Relaxed structures: FeRh2Al3

In FeRh2Al3, every Al atom was replaced by Ga or In. Each began in the structure of FeRh2Al3, and the atoms and the lattice relaxed within its symmetry.

FeRh2Al3 (P4/mmm), relaxed in optB86b-vdW (VASP):
{"group": "P4/mmm", "cell": {"a": 2.94, "c": 8.847}, "sites": [["Al", "1d", 0.5, 0.5, 0.5], ["Al", "2h", 0.5, 0.5, 0.1522], ["Fe", "1a", 0, 0, 0], ["Rh", "2g", 0, 0, 0.3298]]}

FeRh2Al3 (P4/mmm), relaxed in HSE06 (our DFT code):
{"group": "P4/mmm", "cell": {"a": 2.921, "c": 8.777}, "sites": [["Al", "1d", 0.5, 0.5, 0.5], ["Al", "2h", 0.5, 0.5, 0.151], ["Fe", "1a", 0, 0, 0], ["Rh", "2g", 0, 0, 0.3292]]}

FeRh2Ga3 (P4/mmm), relaxed in r2SCAN (our DFT code):
{"group": "P4/mmm", "cell": {"a": 2.955, "c": 8.832}, "sites": [["Fe", "1a", 0, 0, 0], ["Ga", "1d", 0.5, 0.5, 0.5], ["Ga", "2h", 0.5, 0.5, 0.1512], ["Rh", "2g", 0, 0, 0.3293]]}

FeRh2Ga3 (P4/mmm), relaxed in optB86b-vdW (VASP):
{"group": "P4/mmm", "cell": {"a": 2.965, "c": 8.87}, "sites": [["Fe", "1a", 0, 0, 0], ["Ga", "1d", 0.5, 0.5, 0.5], ["Ga", "2h", 0.5, 0.5, 0.1515], ["Rh", "2g", 0, 0, 0.3294]]}

FeRh2In3 (P4/mmm), spin-polarized, not the ground state, relaxed in PBEsol (our DFT code):
{"group": "P4/mmm", "cell": {"a": 3.132, "c": 9.792}, "sites": [["Fe", "1a", 0, 0, 0], ["In", "1d", 0.5, 0.5, 0.5], ["In", "2h", 0.5, 0.5, 0.1639], ["Rh", "2g", 0, 0, 0.333]]}

FeRh2In3 (P4/mmm), spin-polarized, not the ground state, relaxed in optB86b-vdW (VASP):
{"group": "P4/mmm", "cell": {"a": 3.15, "c": 9.92}, "sites": [["Fe", "1a", 0, 0, 0], ["In", "1d", 0.5, 0.5, 0.5], ["In", "2h", 0.5, 0.5, 0.1648], ["Rh", "2g", 0, 0, 0.3335]]}

FeRh2In3 (P4/mmm), spin-polarized, not the ground state, relaxed in HSE06 (our DFT code):
{"group": "P4/mmm", "cell": {"a": 3.155, "c": 9.962}, "sites": [["Fe", "1a", 0, 0, 0], ["In", "1d", 0.5, 0.5, 0.5], ["In", "2h", 0.5, 0.5, 0.1698], ["Rh", "2g", 0, 0, 0.3368]]}

FeRh2Ga3 (P4/mmm), held on the lattice of FeRh2Al3, relaxed in r2SCAN (our DFT code):
{"group": "P4/mmm", "cell": {"a": 2.93, "c": 8.807}, "sites": [["Fe", "1a", 0, 0, 0], ["Ga", "1d", 0.5, 0.5, 0.5], ["Ga", "2h", 0.5, 0.5, 0.151], ["Rh", "2g", 0, 0, 0.3292]]}

FeRh2Ga3 (P4/mmm), held on the lattice of FeRh2Al3, relaxed in PBEsol (our DFT code):
{"group": "P4/mmm", "cell": {"a": 2.924, "c": 8.803}, "sites": [["Fe", "1a", 0, 0, 0], ["Ga", "1d", 0.5, 0.5, 0.5], ["Ga", "2h", 0.5, 0.5, 0.1517], ["Rh", "2g", 0, 0, 0.3294]]}

FeRh2Ga3 (P4/mmm), held on the lattice of FeRh2Al3, relaxed in optB86b-vdW (VASP):
{"group": "P4/mmm", "cell": {"a": 2.94, "c": 8.847}, "sites": [["Fe", "1a", 0, 0, 0], ["Ga", "1d", 0.5, 0.5, 0.5], ["Ga", "2h", 0.5, 0.5, 0.1513], ["Rh", "2g", 0, 0, 0.3293]]}

FeRh2Ga3 (P4/mmm), held on the lattice of FeRh2Al3, relaxed in HSE06 (our DFT code):
{"group": "P4/mmm", "cell": {"a": 2.921, "c": 8.777}, "sites": [["Fe", "1a", 0, 0, 0], ["Ga", "1d", 0.5, 0.5, 0.5], ["Ga", "2h", 0.5, 0.5, 0.1512], ["Rh", "2g", 0, 0, 0.3285]]}
